Relaxed structures: Ir4Cu

The amount of Ag in Ir4Cu was varied, by putting it in place of one Ir atom in cells of 40, 20 and 5 atoms. In each cell the atoms and the lattice relaxed.

Ir4Cu (I4/m), relaxed in WC (GPAW):
{"group": "I4/m", "cell": {"a": 6.001, "c": 3.804}, "sites": [["Cu", "2a", 0, 0, 0], ["Ir", "8h", 0.1034, 0.6981, 0.5]]}

Ir4Cu (I4/m), relaxed in r2SCAN+rVV10 (VASP):
{"group": "I4/m", "cell": {"a": 6.009, "c": 3.811}, "sites": [["Cu", "2a", 0, 0, 0], ["Ir", "8h", 0.1035, 0.6986, 0.5]]}

Ir4Cu (I4/m), relaxed in HSE06 (our DFT code):
{"group": "I4/m", "cell": {"a": 5.979, "c": 3.804}, "sites": [["Cu", "2a", 0, 0, 0], ["Ir", "8h", 0.1032, 0.6978, 0.5]]}

Ir4Cu (I4/m), relaxed in HSEsol (our DFT code):
{"group": "I4/m", "cell": {"a": 5.94, "c": 3.779}, "sites": [["Cu", "2a", 0, 0, 0], ["Ir", "8h", 0.1033, 0.698, 0.5]]}

Ir4Cu (I4/m), relaxed in rev-vdW-DF2 (CP2K):
{"group": "I4/m", "cell": {"a": 6.031, "c": 3.825}, "sites": [["Cu", "2a", 0, 0, 0], ["Ir", "8h", 0.1033, 0.698, 0.5]]}

Ag substituting for Ir in Ir4Cu (I4/m), 3.12% Ag, relaxed in r2SCAN (our DFT code):
40
Lattice="6.0246 -6.0106 0 6.0203 6.0064 0 0.0021 -6.0085 7.6358" pbc="T T T"
Cu 6.028 -6.005 0
Ir 4.85 -3.636 0
Ir 7.171 -2.324 0
Ir 3.619 -1.259 0
Ir 9.644 -1.215 0
Cu 6.001 0.016 0
Ir 8.411 1.187 0
Ag 2.391 1.255 0
Ir 4.891 2.395 0
Ir 7.221 3.637 0
Ir 4.198 -5.397 1.901
Cu 3.016 -3.014 1.916
Cu 9.039 -3.006 1.912
Ir 5.386 -1.816 1.913
Ir 11.422 -1.818 1.908
Ir 1.815 -0.635 1.927
Ir 7.834 -0.622 1.912
Ir 4.241 0.611 1.926
Ir 6.661 1.813 1.914
Ir 6.615 -4.198 1.965
Cu 6.024 -6.015 3.825
Ir 2.4 -4.817 3.836
Ir 8.423 -4.819 3.8
Ir 4.829 -3.632 3.811
Ir 10.851 -3.634 3.825
Ir 1.195 -2.376 3.814
Ir 7.217 -2.379 3.821
Ir 3.63 -1.197 3.831
Ir 9.652 -1.199 3.805
Cu 6.021 -0.006 3.811
Ir 5.388 -7.825 5.722
Ir 7.836 -6.631 5.724
Ir 4.243 -5.398 5.71
Ir 10.22 -5.4 5.735
Ir 0.593 -4.195 5.671
Ir 6.663 -4.195 5.722
Cu 3.017 -3.004 5.724
Cu 9.038 -3.017 5.72
Ir 5.4 -1.816 5.728
Ir 7.838 -0.637 5.709

Ag substituting for Ir in Ir4Cu (I4/m), 3.12% Ag, relaxed in PBEsol (our DFT code):
40
Lattice="6.0018 -5.9883 0 5.9982 5.9847 0 0.0018 -5.9865 7.6007" pbc="T T T"
Cu 6.005 -5.983 0
Ir 4.831 -3.622 0
Ir 7.148 -2.322 0
Ir 3.604 -1.25 0
Ir 9.609 -1.207 0
Cu 5.98 0.014 0
Ag 2.384 1.247 0
Ir 8.38 1.183 0
Ir 4.868 2.386 0
Ir 7.191 3.623 0
Ir 4.182 -5.377 1.892
Cu 3.004 -3.003 1.906
Cu 9.006 -2.994 1.904
Ir 5.368 -1.81 1.904
Ir 11.38 -1.811 1.9
Ir 1.809 -0.633 1.919
Ir 7.806 -0.62 1.903
Ir 4.221 0.608 1.915
Ir 6.634 1.807 1.905
Ir 6.593 -4.182 1.951
Cu 6 -5.991 3.808
Ir 2.391 -4.8 3.816
Ir 8.391 -4.801 3.784
Ir 4.811 -3.618 3.794
Ir 10.811 -3.62 3.806
Ir 1.189 -2.368 3.797
Ir 7.189 -2.37 3.803
Ir 3.617 -1.191 3.812
Ir 9.617 -1.193 3.788
Cu 5.998 -0.004 3.793
Ir 5.369 -7.796 5.696
Ir 7.808 -6.606 5.697
Ir 4.223 -5.378 5.686
Ir 10.182 -5.378 5.708
Ir 0.593 -4.18 5.65
Ir 6.636 -4.179 5.696
Cu 3.006 -2.992 5.697
Cu 9.004 -3.005 5.695
Ir 5.38 -1.809 5.701
Ir 7.809 -0.634 5.682

Ag substituting for Ir in Ir4Cu (I4/m), 3.12% Ag, relaxed in HSE06 (our DFT code):
40
Lattice="5.9959 -5.9851 0 5.992 5.9811 0 0.002 -5.9831 7.6222" pbc="T T T"
Cu 6.003 -5.976 0
Ir 4.825 -3.612 0
Ir 7.134 -2.308 0
Ir 3.605 -1.255 0
Ir 9.598 -1.205 0
Cu 5.972 0.02 0
Ir 8.368 1.178 0
Ag 2.381 1.252 0
Ir 4.876 2.389 0
Ir 7.188 3.62 0
Ir 4.174 -5.376 1.898
Cu 3.001 -3.001 1.913
Cu 8.996 -2.996 1.904
Ir 5.361 -1.81 1.91
Ir 11.37 -1.815 1.904
Ir 1.81 -0.63 1.923
Ir 7.798 -0.618 1.908
Ir 4.22 0.609 1.924
Ir 6.628 1.81 1.912
Ir 6.579 -4.176 1.964
Cu 5.995 -5.992 3.817
Ir 2.39 -4.804 3.829
Ir 8.384 -4.806 3.794
Ir 4.811 -3.619 3.799
Ir 10.805 -3.621 3.823
Ir 1.188 -2.369 3.805
Ir 7.182 -2.371 3.817
Ir 3.609 -1.189 3.827
Ir 9.603 -1.191 3.795
Cu 5.993 -0.009 3.805
Ir 5.363 -7.793 5.712
Ir 7.8 -6.602 5.714
Ir 4.222 -5.374 5.698
Ir 10.168 -5.378 5.724
Ir 0.585 -4.174 5.658
Ir 6.63 -4.173 5.711
Cu 3.002 -2.994 5.718
Cu 8.995 -3.003 5.709
Ir 5.376 -1.813 5.718
Ir 7.804 -0.632 5.7

Ag substituting for Ir in Ir4Cu (I4/m), 3.12% Ag, relaxed in HSEsol (our DFT code):
40
Lattice="5.9561 -5.945 0 5.9527 5.9416 0 0.0017 -5.9433 7.568" pbc="T T T"
Ir 4.792 -3.589 0
Ir 7.09 -2.296 0
Ir 3.58 -1.245 0
Ir 9.535 -1.198 0
Cu 0.007 0.008 0
Cu 5.934 0.019 0
Ag 2.365 1.242 0
Ir 8.313 1.172 0
Ir 4.84 2.371 0
Ir 7.14 3.596 0
Ir 4.148 -5.339 1.885
Ir 6.539 -4.149 1.947
Cu 2.981 -2.981 1.899
Cu 8.936 -2.976 1.89
Ir 5.325 -1.797 1.897
Ir 11.295 -1.801 1.891
Ir 1.796 -0.625 1.908
Ir 7.746 -0.615 1.895
Ir 4.19 0.606 1.908
Ir 6.585 1.796 1.898
Cu 5.955 -5.95 3.791
Ir 2.374 -4.769 3.801
Ir 8.328 -4.771 3.767
Ir 4.778 -3.595 3.773
Ir 10.732 -3.597 3.795
Ir 1.181 -2.352 3.778
Ir 7.136 -2.354 3.79
Ir 3.586 -1.183 3.799
Ir 9.54 -1.184 3.769
Cu 5.953 -0.007 3.778
Ir 0.584 -4.147 5.621
Ir 5.327 -7.741 5.671
Ir 7.748 -6.558 5.673
Ir 4.192 -5.337 5.66
Ir 10.103 -5.341 5.684
Ir 6.587 -4.147 5.67
Cu 2.982 -2.974 5.678
Cu 8.936 -2.982 5.669
Ir 5.34 -1.799 5.677
Ir 7.751 -0.627 5.66

Ag substituting for Ir in Ir4Cu (I4/m), 6.25% Ag, relaxed in r2SCAN (our DFT code):
20
Lattice="6.0377 -0.0043 -3.8229 0.0043 -6.0109 3.8229 -6.0377 0.0043 -3.8229" pbc="T T T"
Ir -0.64 -1.816 -5.735
Ir 1.812 -0.632 -5.717
Ir -1.176 -3.64 -3.823
Ir 1.149 -2.331 -3.823
Ir -2.406 -1.257 -3.823
Ir 3.618 -1.217 -3.823
Ir -1.793 -5.408 -1.937
Ir 0.614 -4.193 -1.881
Cu -3.012 -3.011 -1.911
Cu 3.025 -3.015 -1.912
Ir -0.64 -1.816 -1.911
Ir 1.812 -0.632 -1.929
Cu -6.026 -6.005 0
Cu -0.025 -5.996 0
Ag -3.62 -4.756 0
Ir 2.411 -4.821 0
Ir -1.123 -3.608 0
Ir 1.209 -2.359 0
Ir -1.793 -5.408 1.937
Ir 0.614 -4.193 1.881

Ag substituting for Ir in Ir4Cu (I4/m), 6.25% Ag, relaxed in PBEsol (our DFT code):
20
Lattice="6.013 -0.0033 -3.805 0.0032 -5.9883 3.805 -6.013 0.0033 -3.805" pbc="T T T"
Ir -0.635 -1.809 -5.708
Ir 1.806 -0.63 -5.69
Ir -1.172 -3.624 -3.805
Ir 1.147 -2.327 -3.805
Ir -2.398 -1.248 -3.805
Ir 3.608 -1.209 -3.805
Ir -1.79 -5.387 -1.926
Ir 0.612 -4.178 -1.875
Cu -3.001 -2.999 -1.903
Cu 3.012 -3.002 -1.902
Ir -0.635 -1.809 -1.902
Ir 1.806 -0.63 -1.92
Cu -6.004 -5.983 0
Cu -0.023 -5.975 0
Ir 2.4 -4.803 0
Ag -3.607 -4.742 0
Ir -1.125 -3.597 0
Ir 1.2 -2.352 0
Ir -1.79 -5.387 1.926
Ir 0.612 -4.178 1.875

Ag substituting for Ir in Ir4Cu (I4/m), 6.25% Ag, relaxed in HSE06 (our DFT code):
20
Lattice="6.0107 -0.0043 -3.8147 0.0042 -5.9896 3.8147 -6.0107 0.0043 -3.8147" pbc="T T T"
Ir -0.637 -1.811 -5.723
Ir 1.805 -0.628 -5.705
Ir -1.176 -3.624 -3.815
Ir 1.14 -2.32 -3.815
Ir -2.389 -1.259 -3.815
Ir 3.597 -1.205 -3.815
Ir -1.787 -5.39 -1.935
Ir 0.607 -4.175 -1.878
Cu -3.001 -3.003 -1.901
Cu 3.01 -3.007 -1.914
Ir -0.637 -1.811 -1.906
Ir 1.805 -0.628 -1.925
Cu -5.994 -5.984 0
Cu -0.025 -5.973 0
Ir 2.397 -4.812 0
Ag -3.601 -4.742 0
Ir -1.106 -3.59 0
Ir 1.207 -2.355 0
Ir -1.787 -5.39 1.935
Ir 0.607 -4.175 1.878

Ag substituting for Ir in Ir4Cu (I4/m), 6.25% Ag, relaxed in HSEsol (our DFT code):
20
Lattice="5.9689 -0.0034 -3.788 0.0034 -5.9483 3.788 -5.9689 0.0034 -3.788" pbc="T T T"
Ir -0.633 -1.798 -5.684
Ir 1.791 -0.623 -5.667
Ir -1.17 -3.598 -3.788
Ir 1.135 -2.305 -3.788
Ir -2.373 -1.249 -3.788
Ir 3.574 -1.198 -3.788
Ir -1.776 -5.351 -1.919
Ir 0.605 -4.148 -1.868
Cu -2.98 -2.982 -1.887
Cu 2.989 -2.986 -1.901
Ir -0.633 -1.798 -1.892
Ir 1.791 -0.623 -1.909
Cu -5.955 -5.942 0
Cu -0.023 -5.933 0
Ir 2.379 -4.776 0
Ag -3.577 -4.709 0
Ir -1.102 -3.57 0
Ir 1.198 -2.339 0
Ir -1.776 -5.351 1.919
Ir 0.605 -4.148 1.868

Ag substituting for Ir in Ir4Cu (I4/m), 25% Ag, relaxed in r2SCAN (our DFT code):
5
Lattice="0 0 -3.828 -3.0905 -2.996 1.914 -3.1036 3.0095 -1.914" pbc="T T T"
Ag -3.731 1.265 -3.828
Ir -4.266 -0.615 -1.914
Ir -1.854 0.643 -1.914
Ir -2.531 -1.261 0
Cu -0.007 -0.005 0

Ag substituting for Ir in Ir4Cu (I4/m), 25% Ag, relaxed in PBEsol (our DFT code):
5
Lattice="0 0 -3.8094 -3.07 -2.986 1.9047 -3.0801 2.9964 -1.9047" pbc="T T T"
Ag -3.704 1.254 -3.809
Ir -4.244 -0.616 -1.905
Ir -1.841 0.637 -1.905
Ir -2.506 -1.25 0
Cu -0.006 -0.003 0

Ag substituting for Ir in Ir4Cu (I4/m), 25% Ag, relaxed in WC (GPAW):
5
Lattice="0 0 -3.8185 -3.0771 -2.9925 1.9093 -3.0898 3.0055 -1.9093" pbc="T T T"
Ag -3.715 1.259 -3.819
Ir -4.253 -0.617 -1.909
Ir -1.848 0.64 -1.909
Cu -3.094 3 -1.909
Ir -2.513 -1.251 0

Ag substituting for Ir in Ir4Cu (I4/m), 25% Ag, relaxed in r2SCAN+rVV10 (VASP):
5
Lattice="0 0 -3.8238 -3.0874 -2.9953 1.9119 -3.0996 3.0078 -1.9119" pbc="T T T"
Ag -3.726 1.264 -3.824
Ir -4.266 -0.614 -1.912
Ir -1.852 0.641 -1.912
Cu -3.106 3.001 -1.912
Ir -2.524 -1.259 0

Ag substituting for Ir in Ir4Cu (I4/m), 25% Ag, relaxed in HSE06 (our DFT code):
5
Lattice="0 0 -3.8123 -3.0818 -2.9889 1.9061 -3.1058 3.0137 -1.9061" pbc="T T T"
Ag -3.728 1.277 -3.812
Ir -4.247 -0.598 -1.906
Ir -1.854 0.647 -1.906
Cu -3.114 3.001 -1.906
Ir -2.537 -1.263 0

Ag substituting for Ir in Ir4Cu (I4/m), 25% Ag, relaxed in HSEsol (our DFT code):
5
Lattice="0 0 -3.7808 -3.0576 -2.9694 1.8904 -3.0757 2.9881 -1.8904" pbc="T T T"
Ag -3.693 1.262 -3.781
Ir -4.217 -0.598 -1.89
Ir -1.838 0.639 -1.89
Cu -3.084 2.976 -1.89
Ir -2.509 -1.254 0

Ag substituting for Ir in Ir4Cu (I4/m), 25% Ag, relaxed in rev-vdW-DF2 (CP2K):
5
Lattice="0 0 -3.8492 -3.1005 -3.0059 1.9246 -3.1178 3.0238 -1.9246" pbc="T T T"
Ag -3.746 1.269 -3.849
Ir -4.282 -0.617 -1.925
Ir -1.86 0.647 -1.925
Ir -2.538 -1.257 0
Cu -0.01 -0.006 0
